Relaxed structures: NbW4S5Se5

Sheets with different numbers of layers were taken from layered NbW4S5Se5, stacked as in the bulk. Each sheet stands free in vacuum, and its atoms and in-plane lattice relaxed.

NbW4S5Se5 (Cm), relaxed in rVV10:
{"group": "Cm", "cell": {"a": 12.822, "b": 3.322, "c": 14.883, "beta": 107.01}, "sites": [["Nb", "2a", 0.4968, 0.5, 0.0066], ["S", "2a", 0.017, 0, 0.288], ["S", "2a", 0.1215, 0.5, 0.4814], ["S", "2a", 0.1445, 0.5, 0.0592], ["S", "2a", 0.2196, 0, 0.6752], ["S", "2a", 0.2442, 0, 0.2509], ["Se", "2a", 0.0546, 0, 0.8506], ["Se", "2a", 0.304, 0.5, 0.8787], ["Se", "2a", 0.3601, 0.5, 0.4447], ["Se", "2a", 0.4007, 0, 0.0924], ["Se", "2a", 0.4617, 0, 0.6462], ["W", "2a", 0.0972, 0.5, 0.2063], ["W", "2a", 0.1994, 0, 0.3985], ["W", "2a", 0.3017, 0.5, 0.5959], ["W", "2a", 0.3962, 0, 0.7941]]}

A sheet of NbW4S5Se5 (Cm), 1 layer, relaxed in r2SCAN+D3(BJ):
15
Lattice="14.2689 -0.0009 0 -0.3759 3.2546 0 0 0 16.6055" pbc="T T F"
Se 9.35 1.08 6.499
Se 6.305 2.377 6.514
Se 12.036 3.039 6.644
S 3.73 0.431 6.79
S 0.858 1.748 6.871
W 5.616 0.649 8.241
W 8.204 2.597 8.172
W 11.174 1.291 8.252
Nb 0.083 0.01 8.377
W 2.717 1.963 8.366
S 9.276 1.071 9.7
S 6.388 2.387 9.729
S 3.864 0.446 9.864
Se 11.903 3.024 9.947
Se 0.867 1.749 10.108

A sheet of NbW4S5Se5 (Cm), 1 layer, relaxed in rVV10:
15
Lattice="14.4529 -0.0013 0 -0.3809 3.2974 0 0 0 16.6055" pbc="T T F"
Se 9.473 1.094 6.462
Se 6.385 2.408 6.479
Se 12.196 3.079 6.611
S 3.776 0.436 6.768
S 0.865 1.771 6.854
W 5.687 0.657 8.241
W 8.31 2.631 8.17
W 11.32 1.307 8.252
Nb 0.084 0.01 8.381
W 2.751 1.988 8.369
S 9.397 1.085 9.721
S 6.471 2.418 9.751
S 3.911 0.452 9.89
Se 12.06 3.064 9.982
Se 0.875 1.772 10.145

A sheet of NbW4S5Se5 (Cm), 2 layers, relaxed in r2SCAN+D3(BJ):
30
Lattice="14.2641 -0.0004 0 -0.3757 3.2525 0 0 0 22.9504" pbc="T T F"
Se 9.326 1.077 6.534
Se 6.287 2.374 6.559
Se 12.012 3.035 6.647
S 3.717 0.429 6.814
S 0.846 1.746 6.859
W 8.188 2.594 8.215
W 5.592 0.646 8.282
W 11.163 1.289 8.269
Nb 0.066 0.008 8.373
W 2.691 1.959 8.382
S 9.277 1.072 9.731
S 6.367 2.383 9.764
S 3.82 0.441 9.884
Se 11.905 3.023 9.949
Se 0.832 1.744 10.106
Se 5.628 0.65 12.85
Se 8.282 2.604 12.847
Se 11.324 1.308 12.988
S 2.672 1.957 13.096
S 0.153 0.018 13.171
W 7.512 0.868 14.517
W 4.547 2.173 14.561
W 10.099 2.814 14.596
W 2.02 0.233 14.66
Nb 13.276 1.533 14.688
S 5.684 0.657 16.06
S 8.205 2.596 16.051
S 2.781 1.969 16.167
Se 11.219 1.296 16.287
Se 0.179 0.021 16.416

A sheet of NbW4S5Se5 (Cm), 2 layers, relaxed in rVV10:
30
Lattice="14.459 -0.0006 0 -0.3808 3.2972 0 0 0 22.9504" pbc="T T F"
Se 9.46 1.093 6.472
Se 6.376 2.407 6.5
Se 12.188 3.078 6.588
S 3.77 0.435 6.767
S 0.862 1.77 6.813
W 11.323 1.308 8.243
W 8.306 2.63 8.188
Nb 0.074 0.009 8.349
W 5.671 0.655 8.258
W 2.731 1.986 8.36
S 9.411 1.087 9.727
S 6.459 2.417 9.762
S 3.875 0.448 9.887
Se 12.077 3.066 9.958
Se 0.845 1.768 10.119
Se 5.698 0.658 12.838
Se 8.393 2.64 12.834
Se 11.48 1.326 12.983
S 2.701 1.983 13.098
S 0.146 0.017 13.177
W 7.611 0.879 14.54
W 4.603 2.202 14.585
W 10.232 2.852 14.623
W 2.041 0.236 14.687
Nb 13.452 1.554 14.718
S 5.757 0.665 16.105
S 8.312 2.631 16.098
S 2.812 1.995 16.217
Se 11.37 1.313 16.349
Se 0.174 0.02 16.48
